Relaxed structures: RbTmO2

In RbTmO2, every Rb atom was replaced by K or Cs. Each began in the structure of RbTmO2, and the atoms and the lattice relaxed within its symmetry.

RbTmO2 (R-3m), spin-polarized, relaxed in PBEsol (our DFT code):
{"group": "R-3m", "cell": {"a": 3.425, "c": 19.202}, "sites": [["O", "6c", 0, 0, 0.2249], ["Rb", "3a", 0, 0, 0], ["Tm", "3b", 0, 0, 0.5]]}

RbTmO2 (R-3m), spin-polarized, relaxed in r2SCAN (VASP):
{"group": "R-3m", "cell": {"a": 3.448, "c": 19.414}, "sites": [["O", "6c", 0, 0, 0.2245], ["Rb", "3a", 0, 0, 0], ["Tm", "3b", 0, 0, 0.5]]}

RbTmO2 (R-3m), spin-polarized, relaxed in OFR2 (VASP):
{"group": "R-3m", "cell": {"a": 3.431, "c": 19.246}, "sites": [["O", "6c", 0, 0, 0.2248], ["Rb", "3a", 0, 0, 0], ["Tm", "3b", 0, 0, 0.5]]}

KTmO2 (R-3m), spin-polarized, relaxed in PBEsol (our DFT code):
{"group": "R-3m", "cell": {"a": 3.398, "c": 18.326}, "sites": [["K", "3a", 0, 0, 0], ["O", "6c", 0, 0, 0.2282], ["Tm", "3b", 0, 0, 0.5]]}

KTmO2 (R-3m), spin-polarized, relaxed in r2SCAN (VASP):
{"group": "R-3m", "cell": {"a": 3.422, "c": 18.49}, "sites": [["K", "3a", 0, 0, 0], ["O", "6c", 0, 0, 0.2281], ["Tm", "3b", 0, 0, 0.5]]}

KTmO2 (R-3m), spin-polarized, relaxed in OFR2 (VASP):
{"group": "R-3m", "cell": {"a": 3.403, "c": 18.325}, "sites": [["K", "3a", 0, 0, 0], ["O", "6c", 0, 0, 0.2284], ["Tm", "3b", 0, 0, 0.5]]}

CsTmO2 (R-3m), spin-polarized, relaxed in r2SCAN (VASP):
{"group": "R-3m", "cell": {"a": 3.508, "c": 20.432}, "sites": [["Cs", "3a", 0, 0, 0], ["O", "6c", 0, 0, 0.2206], ["Tm", "3b", 0, 0, 0.5]]}

CsTmO2 (R-3m), spin-polarized, relaxed in OFR2 (VASP):
{"group": "R-3m", "cell": {"a": 3.482, "c": 20.177}, "sites": [["Cs", "3a", 0, 0, 0], ["O", "6c", 0, 0, 0.2211], ["Tm", "3b", 0, 0, 0.5]]}

CsTmO2 (R-3m), held on the lattice of RbTmO2, spin-polarized, relaxed in PBEsol (our DFT code):
{"group": "R-3m", "cell": {"a": 3.425, "c": 19.202}, "sites": [["Cs", "3a", 0, 0, 0], ["O", "6c", 0, 0, 0.2224], ["Tm", "3b", 0, 0, 0.5]]}

CsTmO2 (R-3m), held on the lattice of RbTmO2, spin-polarized, relaxed in r2SCAN (VASP):
{"group": "R-3m", "cell": {"a": 3.449, "c": 19.427}, "sites": [["Cs", "3a", 0, 0, 0], ["O", "6c", 0, 0, 0.2221], ["Tm", "3b", 0, 0, 0.5]]}

CsTmO2 (R-3m), held on the lattice of RbTmO2, spin-polarized, relaxed in OFR2 (VASP):
{"group": "R-3m", "cell": {"a": 3.431, "c": 19.245}, "sites": [["Cs", "3a", 0, 0, 0], ["O", "6c", 0, 0, 0.2224], ["Tm", "3b", 0, 0, 0.5]]}
